Relaxed structures: TiIr4Zn2Ga

One point defect at a time was put into TiIr4Zn2Ga: Ti vacancy; Ga vacancy; Ti-on-Ir antisite. The perfect cell has 32 atoms. Its lattice was held, and the atoms relaxed.

TiIr4Zn2Ga (P4/mmm), relaxed in r2SCAN:
{"group": "P4/mmm", "cell": {"a": 4.261, "c": 6.089}, "sites": [["Ga", "1d", 0.5, 0.5, 0.5], ["Ir", "4i", 0, 0.5, 0.2537], ["Ti", "1a", 0, 0, 0], ["Zn", "1b", 0, 0, 0.5], ["Zn", "1c", 0.5, 0.5, 0]]}

TiIr4Zn2Ga (P4/mmm), relaxed in PBEsol:
{"group": "P4/mmm", "cell": {"a": 4.244, "c": 6.073}, "sites": [["Ga", "1d", 0.5, 0.5, 0.5], ["Ir", "4i", 0, 0.5, 0.2536], ["Ti", "1a", 0, 0, 0], ["Zn", "1b", 0, 0, 0.5], ["Zn", "1c", 0.5, 0.5, 0]]}

A neutral Ti vacancy in TiIr4Zn2Ga (P4/mmm), 32-atom cell, relaxed in r2SCAN:
{"group": "I4/mmm", "cell": {"a": 8.523, "c": 12.177}, "sites": [["Ga", "8f", 0.25, 0.25, 0.25], ["Ir", "16n", 0, 0.2486, 0.3739], ["Ir", "16n", 0, 0.249, 0.1262], ["Ti", "2b", 0, 0, 0.5], ["Ti", "4c", 0, 0.5, 0], ["Zn", "4d", 0, 0.5, 0.25], ["Zn", "4e", 0, 0, 0.2466], ["Zn", "8h", 0.2463, 0.2463, 0]]}

A neutral Ti vacancy in TiIr4Zn2Ga (P4/mmm), 32-atom cell, relaxed in PBEsol:
{"group": "I4/mmm", "cell": {"a": 8.487, "c": 12.146}, "sites": [["Ga", "8f", 0.25, 0.25, 0.25], ["Ir", "16n", 0, 0.2484, 0.1256], ["Ir", "16n", 0, 0.2487, 0.3737], ["Ti", "2b", 0, 0, 0.5], ["Ti", "4c", 0, 0.5, 0], ["Zn", "4d", 0, 0.5, 0.25], ["Zn", "4e", 0, 0, 0.2471], ["Zn", "8h", 0.2471, 0.2471, 0]]}

A neutral Ga vacancy in TiIr4Zn2Ga (P4/mmm), 32-atom cell, relaxed in r2SCAN:
{"group": "I4/mmm", "cell": {"a": 8.523, "c": 12.177}, "sites": [["Ga", "2a", 0, 0, 0], ["Ga", "4c", 0, 0.5, 0], ["Ir", "16n", 0, 0.2484, 0.1223], ["Ir", "16n", 0, 0.2506, 0.3773], ["Ti", "8f", 0.25, 0.25, 0.25], ["Zn", "4d", 0, 0.5, 0.25], ["Zn", "4e", 0, 0, 0.2556], ["Zn", "8h", 0.2453, 0.2453, 0.5]]}

A neutral Ga vacancy in TiIr4Zn2Ga (P4/mmm), 32-atom cell, relaxed in PBEsol:
{"group": "I4/mmm", "cell": {"a": 8.487, "c": 12.146}, "sites": [["Ga", "2a", 0, 0, 0], ["Ga", "4c", 0, 0.5, 0], ["Ir", "16n", 0, 0.2486, 0.1224], ["Ir", "16n", 0, 0.2498, 0.3775], ["Ti", "8f", 0.25, 0.25, 0.25], ["Zn", "4d", 0, 0.5, 0.25], ["Zn", "4e", 0, 0, 0.2548], ["Zn", "8h", 0.2457, 0.2457, 0.5]]}

A neutral Ti-on-Ir antisite in TiIr4Zn2Ga (P4/mmm), 32-atom cell, relaxed in r2SCAN:
32
Lattice="0 8.523 0 -8.523 0 0 4.2615 4.2615 6.0886" pbc="T T T"
Ti -4.261 4.287 0.012
Zn -6.346 6.392 0.015
Zn -2.177 6.392 0.015
Ti -4.261 8.497 0.012
Ir -4.261 2.131 1.505
Ir -6.45 4.207 1.536
Ir -2.073 4.207 1.536
Ir 0 6.392 1.531
Ir -6.45 8.577 1.536
Ir -2.073 8.577 1.536
Ir -4.261 6.392 1.562
Ti 0 2.131 1.696
Zn -4.261 4.268 3.016
Ga -6.384 6.392 3.025
Ga -2.139 6.392 3.025
Zn -4.261 8.517 3.016
Zn 0 4.345 3.078
Zn 0 8.44 3.078
Ga -6.276 10.654 3.098
Ga -2.247 10.654 3.098
Ir 0 10.654 4.404
Ir -2.125 4.266 4.541
Ir 2.125 4.266 4.541
Ir -2.125 8.519 4.541
Ir 2.125 8.519 4.541
Ir -4.261 6.392 4.568
Ir 0 6.392 4.569
Ir -4.261 10.654 4.58
Ti -4.261 4.231 6.039
Ti -4.261 8.554 6.039
Zn -2.135 6.392 6.065
Zn 2.135 6.392 6.065

A neutral Ti-on-Ir antisite in TiIr4Zn2Ga (P4/mmm), 32-atom cell, relaxed in PBEsol:
32
Lattice="0 8.4871 0 -8.4871 0 0 4.2435 4.2435 6.0728" pbc="T T T"
Ti -4.244 4.272 0.012
Zn -6.319 6.365 0.014
Zn -2.168 6.365 0.014
Ti -4.244 8.459 0.012
Ir -4.244 2.122 1.499
Ir -6.418 4.193 1.532
Ir -2.069 4.193 1.532
Ir 0 6.365 1.526
Ir -6.418 8.538 1.532
Ir -2.069 8.538 1.532
Ir -4.244 6.365 1.562
Ti 0 2.122 1.681
Zn -4.244 4.245 3.011
Ga -6.36 6.365 3.019
Ga -2.127 6.365 3.019
Zn -4.244 8.485 3.011
Zn 0 4.318 3.066
Zn 0 8.413 3.066
Ga -6.259 10.609 3.084
Ga -2.229 10.609 3.084
Ir 0 10.609 4.401
Ir -2.116 4.248 4.53
Ir 2.116 4.248 4.53
Ir -2.116 8.483 4.53
Ir 2.116 8.483 4.53
Ir -4.244 6.365 4.551
Ir 0 6.365 4.558
Ir -4.244 10.609 4.569
Ti -4.244 4.218 6.026
Ti -4.244 8.513 6.026
Zn -2.13 6.365 6.053
Zn 2.13 6.365 6.053
